Relaxed structures: HfVO4

Biaxial strain was applied to HfVO4 in the (010) plane. Positive strain is tensile. Indices refer to the conventional cell of the ordered crystal (Pc). The atoms and the rest of the lattice relaxed, so that the only stress is the imposed one.

HfVO4 (Pc), -1.5% biaxial strain in the (010) plane, spin-polarized, relaxed in PBEsol:
{"group": "Pc", "cell": {"a": 4.82, "b": 4.941, "c": 5.219, "beta": 96.53}, "sites": [["Hf", "2a", 0.7042, 0.2829, 0.2844], ["O", "2a", 0.0877, 0.0446, 0.3611], ["O", "2a", 0.4404, 0.4467, 0.9582], ["O", "2a", 0.5726, 0.068, 0.6024], ["O", "2a", 0.9532, 0.4548, 0.6126], ["V", "2a", 0.2419, 0.2242, 0.6813]]}

HfVO4 (Pc), -0.75% biaxial strain in the (010) plane, spin-polarized, relaxed in PBEsol:
{"group": "Pc", "cell": {"a": 4.857, "b": 4.898, "c": 5.259, "beta": 96.53}, "sites": [["Hf", "2a", 0.7036, 0.2835, 0.2857], ["O", "2a", 0.0895, 0.0425, 0.3625], ["O", "2a", 0.4398, 0.4471, 0.9581], ["O", "2a", 0.5733, 0.0687, 0.6043], ["O", "2a", 0.953, 0.4578, 0.611], ["V", "2a", 0.2408, 0.2252, 0.6784]]}

HfVO4 (Pc), +0.75% biaxial strain in the (010) plane, spin-polarized, relaxed in PBEsol:
{"group": "Pc", "cell": {"a": 4.93, "b": 4.816, "c": 5.338, "beta": 96.53}, "sites": [["Hf", "2a", 0.7026, 0.2852, 0.2886], ["O", "2a", 0.0938, 0.039, 0.3647], ["O", "2a", 0.4379, 0.4483, 0.9572], ["O", "2a", 0.5746, 0.0695, 0.6079], ["O", "2a", 0.952, 0.4627, 0.6087], ["V", "2a", 0.239, 0.2265, 0.6729]]}

HfVO4 (Pc), +1.5% biaxial strain in the (010) plane, spin-polarized, relaxed in PBEsol:
{"group": "Pc", "cell": {"a": 4.967, "b": 4.775, "c": 5.378, "beta": 96.53}, "sites": [["Hf", "2a", 0.7018, 0.2867, 0.2903], ["O", "2a", 0.097, 0.0375, 0.3652], ["O", "2a", 0.4363, 0.4494, 0.957], ["O", "2a", 0.5758, 0.0697, 0.6103], ["O", "2a", 0.9511, 0.4651, 0.6078], ["V", "2a", 0.2381, 0.2269, 0.6693]]}

HfVO4 (Pc), +1.5% biaxial strain in the (010) plane, other dimensions held, spin-polarized, relaxed in PBEsol:
{"group": "Pc", "cell": {"a": 4.967, "b": 4.857, "c": 5.378, "beta": 96.53}, "sites": [["Hf", "2a", 0.7033, 0.2859, 0.289], ["O", "2a", 0.0934, 0.0404, 0.3636], ["O", "2a", 0.4409, 0.4485, 0.9552], ["O", "2a", 0.5718, 0.0667, 0.6067], ["O", "2a", 0.9508, 0.4574, 0.612], ["V", "2a", 0.2397, 0.2241, 0.6734]]}
